Crystal record: HfSnGeSiO8 (Pmmm)

HfSnGeSiO8 was derived from HfGe2SiO8 (Pmmm; itself made from GeO2 by substitution) by replacing 50% of the Ge by Sn in an ordered pattern.

How was it computed?
We optimised the atoms and lattice with plane-wave PBEsol in VASP, keeping the symmetry. We then ran the hybrid HSE06 (VASP) on the result.

Computing times, on virtual CPUs of a shared server
Method | k-points | One run
PBEsol (VASP) | 9×4×4 | 5.1 min on 1 CPU
TPSS (VASP) | 9×4×4 | 6.2 min on 2 CPUs
HSE06 (VASP) | 5×2×2 | 6.1 min on 4 CPUs
One run is the wall time to compute the 12-atom cell from scratch, at fixed geometry with those k-points, plus any analysis of its bands, orbitals and charges, which differs between methods.

A machine-learned potential finds that this structure, once disturbed, distorts and gains at least 9 meV per atom.

Where are the atoms?
The crystal is orthorhombic (Pmmm). Its primitive cell in JSON:
{"lattice_angstrom": [[0.0, -2.9985, 0.0], [-6.5514, 0.0, 0.0], [0.0, 0.0, -6.4901]], "species": ["O", "O", "O", "O", "O", "O", "O", "O", "Si", "Sn", "Ge", "Hf"], "fractional": [[0.0, 0.0, 0.3259], [0.5, 0.299, 0.5], [0.0, 0.0, 0.6741], [0.5, 0.701, 0.5], [0.0, 0.5, 0.7889], [0.5, 0.8033, 0.0], [0.0, 0.5, 0.2111], [0.5, 0.1967, 0.0], [0.5, 0.0, 0.5], [0.0, 0.0, 0.0], [0.0, 0.5, 0.5], [0.5, 0.5, 0.0]]}

What is known of its stability?
At 0 K, the machine-learned potential MACE-MPA-0 finds it unstable, with imaginary vibration at the zone centre (down to 117i cm⁻¹).

What does the calculation predict?
Band gap (eV): PBEsol gives 1.41, HSE06 gives 3.23
Formation energy (eV/atom): PBEsol gives −2.320
Volume per atom (Å³): PBEsol gives 10.62

In PBEsol the gap is direct; the valence edge is mainly O p; the conduction edge is mainly Ge s, Hf d and O s.